Crystal record: CaMg3Rh4N4 (I4/mmm)

CaMg3Rh4N4 was built from CaRhN (P4/mmm) by replacing 75% of the Ca by Mg in an ordered pattern.

How was it computed?
We optimised the atoms and lattice with plane-wave r2SCAN, keeping the symmetry. For comparison we relaxed it with the hybrid HSE06 and PBEsol.

Computing times, on virtual CPUs of a shared AMD EPYC server
Method | k-points | One run
r2SCAN | 6×6×6 | 47 s on 1 CPU
PBEsol | 6×6×6 | 28 s on 1 CPU
r2SCAN+D3(BJ)-ATM | 6×6×6 | 27 s on 1 CPU
HSE06 | 6×6×6 | 58 s on 6 CPUs
HSEsol | 6×6×6 | 48 s on 6 CPUs
One run is the wall time to compute the 12-atom cell from scratch, at fixed geometry with those k-points, plus any analysis of its bands, orbitals and charges, which differs between methods.

HSE06 tends to make a metal's bands too wide and its moments too large, so a GGA is often nearer to measurement. The density of states is a broadened average over interpolated bands, and can be 20% or more from the value at the Fermi level itself.

What does the calculation predict?
Property | Method and value
Formation energy (eV/atom) | r2SCAN gives −0.431, HSE06 gives −0.344, PBEsol gives −0.407
Volume per atom (Å³) | r2SCAN gives 13.20, HSE06 gives 13.23, PBEsol gives 13.04
Bulk modulus (GPa) | HSE06 gives 137, PBEsol gives 142
Density of states within 0.4 eV of E_F (states/eV per atom) | r2SCAN gives 0.48, HSE06 gives 0.37, PBEsol gives 0.49

It has no band gap in r2SCAN, and the states at the Fermi level are mainly Rh d and N p. It has none in HSE06 or HSEsol either.

What is known of its stability?
At 0 K, r2SCAN finds no imaginary vibration at the zone centre, though the machine-learned potential SevenNet-l3i5 finds it unstable, with imaginary vibration at the zone centre (down to 52i cm⁻¹). Its r2SCAN energy of mixing from CaRhN and MgRhN in the P4/mmm structure is +48 meV/atom.

Where are the atoms?
The crystal is tetragonal (I4/mmm). Its primitive cell in extended XYZ format, in Å:
12
Lattice="3.2263 3.2263 3.8049 -3.2263 3.2263 -3.8049 -3.2263 3.2263 3.8049" pbc="T T T"
N -1.542 4.769 3.805
N -1.684 4.91 0
N 1.542 4.769 3.805
N -4.769 4.91 0
Mg 0 0 0
Mg -3.226 3.226 0
Mg 0 3.226 3.805
Ca 0 3.226 0
Rh 1.613 1.613 1.902
Rh -1.613 4.839 1.902
Rh -1.613 1.613 1.902
Rh -1.613 1.613 -1.902